Relaxed structures: NiCoAl

Films of NiCoAl with (110) faces were cut to different thicknesses. Each has the bulk's composition, and bare surfaces. The in-plane lattice was held at the bulk's, and all atoms relaxed.

The (110) surface of NiCoAl (F-43m), 3.9 Å film, spin-polarized, relaxed in PBE (VASP):
6
Lattice="5.4876 0 0 0 3.8803 0 0 0 14.9406" pbc="T T F"
Co 0.087 1.94 6.385
Al 4.076 0 6.555
Ni 1.324 0 6.799
Ni 4.068 1.94 8.142
Al 1.332 1.94 8.386
Co 2.831 0 8.555

The (110) surface of NiCoAl (F-43m), 5.8 Å film, spin-polarized, relaxed in PBE (VASP):
9
Lattice="5.4876 0 0 0 3.8803 0 0 0 16.8813" pbc="T T F"
Co 0.105 1.94 6.401
Ni 1.267 0 6.646
Al 4.175 0 6.664
Co 2.679 0 8.441
Al 1.295 1.94 8.441
Ni 4.137 1.94 8.441
Ni 1.267 0 10.235
Al 4.175 0 10.217
Co 0.105 1.94 10.48

The (110) surface of NiCoAl (F-43m), 7.8 Å film, spin-polarized, relaxed in PBE (VASP):
12
Lattice="5.4876 0 0 0 3.8803 0 0 0 18.8219" pbc="T T F"
Co 0.135 1.94 6.344
Ni 1.292 0 6.653
Al 4.215 0 6.721
Al 1.303 1.94 8.405
Ni 4.093 1.94 8.391
Co 2.681 0 8.476
Co 5.425 1.94 10.346
Ni 1.349 0 10.431
Al 4.047 0 10.417
Al 1.471 1.94 12.101
Ni 4.035 1.94 12.169
Co 2.879 0 12.478

The (110) surface of NiCoAl (F-43m), 9.7 Å film, spin-polarized, relaxed in PBE (VASP):
15
Lattice="5.4876 0 0 0 3.8803 0 0 0 20.7626" pbc="T T F"
Co 0.155 1.94 6.365
Ni 1.307 0 6.652
Al 4.24 0 6.733
Al 1.298 1.94 8.438
Ni 4.098 1.94 8.395
Co 2.688 0 8.463
Ni 1.322 0 10.381
Al 4.093 0 10.381
Co 5.427 1.94 10.381
Co 2.688 0 12.299
Al 1.298 1.94 12.324
Ni 4.098 1.94 12.368
Al 4.24 0 14.029
Ni 1.307 0 14.11
Co 0.155 1.94 14.398
